Relaxed structures: LiAsSe2

The crystal structure of LiAsSe2 was changed from Cc to P-1 or P4/mmm. The composition was held, and the atoms and the lattice relaxed within each structure's symmetry.

LiAsSe2 (Cc), relaxed in r2SCAN (VASP):
{"group": "Cc", "cell": {"a": 12.466, "b": 5.583, "c": 5.631, "beta": 112.93}, "sites": [["As", "4a", 0.2143, 0.2187, 0.1644], ["Li", "4a", 0.4991, 0.2343, 0.9906], ["Se", "4a", 0.0119, 0.2374, 0.0108], ["Se", "4a", 0.2561, 0.2146, 0.7689]]}

LiAsSe2 (C2/m), relaxed in PBE+D2 (Quantum ESPRESSO):
{"group": "C2/m", "cell": {"a": 7.709, "b": 7.653, "c": 5.601, "beta": 93.23}, "sites": [["As", "4i", 0.225, 0, 0.5959], ["Li", "4g", 0, 0.2492, 0], ["Se", "4h", 0, 0.2448, 0.5], ["Se", "4i", 0.2479, 0.5, 0.9852]]}

LiAsSe2 (P4/mmm), unstable to distortion according to a learned potential, relaxed in r2SCAN (VASP):
{"group": "P4/mmm", "cell": {"a": 3.854, "c": 5.288}, "sites": [["As", "1c", 0.5, 0.5, 0], ["Li", "1b", 0, 0, 0.5], ["Se", "1a", 0, 0, 0], ["Se", "1d", 0.5, 0.5, 0.5]]}

LiAsSe2 (P4/mmm), unstable to distortion according to a learned potential, relaxed in PBE+D2 (Quantum ESPRESSO):
{"group": "P4/mmm", "cell": {"a": 3.83, "c": 5.287}, "sites": [["As", "1c", 0.5, 0.5, 0], ["Li", "1b", 0, 0, 0.5], ["Se", "1a", 0, 0, 0], ["Se", "1d", 0.5, 0.5, 0.5]]}
